Relaxed structures: Ta3NbC4

In Ta3NbC4, every Ta atom was replaced by V or W. Each began in the structure of Ta3NbC4, and the atoms and the lattice relaxed within its symmetry.

V3NbC4 (P4/mmm), held on the lattice of Ta3NbC4, relaxed in PBE (GPAW):
{"group": "P4/mmm", "cell": {"a": 3.164, "c": 8.962}, "sites": [["C", "1a", 0, 0, 0], ["C", "1b", 0, 0, 0.5], ["C", "2h", 0.5, 0.5, 0.2596], ["Nb", "1c", 0.5, 0.5, 0], ["V", "1d", 0.5, 0.5, 0.5], ["V", "2g", 0, 0, 0.2705]]}
